Cs2TiBr5I (I4mm)

The starting structure is a calculated one from the Alexandria database (agm005167523).

Our DFT code relaxed the cell in HSE06, with our DFT code's soft PAW datasets, plane waves to 420 eV, Gaussian smearing of 0.02 eV. A copy was also relaxed with r2SCAN (our DFT code), the machine-learned potential PET-MAD-S 1.6 and PBEsol (our DFT code).

Computing times, on virtual CPUs of a shared AMD EPYC server
Method | k-points | One run
HSE06 (our DFT code) | 5×5×5 | 2.9 min on 6 CPUs
HSE06 (VASP) | 2×2×2 | not given
PBEsol (our DFT code) | 5×5×5 | 46 s on 1 CPU
r2SCAN (our DFT code) | 5×5×5 | 86 s on 1 CPU
PET-MAD-S 1.6 | n/a | under 1 s on 1 CPU
One run is the wall time to compute the 9-atom cell from scratch, at fixed geometry with those k-points, plus any analysis of its bands, orbitals and charges, which differs between methods. Semilocal runs correct the energies, forces and stresses of HSE06 (VASP) for a coarse k-mesh, and a single run's time leaves them out.

Spin-orbit coupling is left out of the properties listed below, though the crystal holds I. The formation energy's elemental references include the Br2 molecule and the I2 molecule.

{"space_group": "I4mm (No. 107)", "abc_angstrom": [7.908, 7.908, 11.079], "angles": [90, 90, 90], "sites": [["Ti", "2a", 0, 0, 0.2456], ["Br", "2a", 0, 0, 0.0202], ["Br", "8c", 0.2239, 0.2239, 0.2504], ["I", "2a", 0, 0, 0.4977], ["Cs", "4b", 0, 0.5, 0.0003]]}

Ti has 5 Br at 2.50 and 1 I at 2.79 Å.

Property | HSE06 | r2SCAN | PET-MAD-S 1.6 | PBEsol
Band gap (eV) | 2.34 | 1.40 | n/a | 1.08
Formation energy (eV/atom) | −1.672 | −1.814 | −1.818 | −1.633
Volume per atom (Å³) | 38.49 | 36.91 | 36.40 | 34.74
Bulk modulus (GPa) | n/a | n/a | 11 | 11
Harmonic-mean hole mass (m_e) | n/a | 0.95 | n/a | 0.80
Shear modulus (GPa) | n/a | n/a | 5 | 6
Debye temperature from elasticity (K) | n/a | n/a | 108 | 118
Highest TO phonon at Γ (cm⁻¹) | n/a | n/a | 244 | 251

In HSE06 the gap is indirect; the valence edge is mainly I p and Br p; the conduction edge is mainly Ti d.

At 0 K, PBEsol finds no imaginary vibration at the zone centre.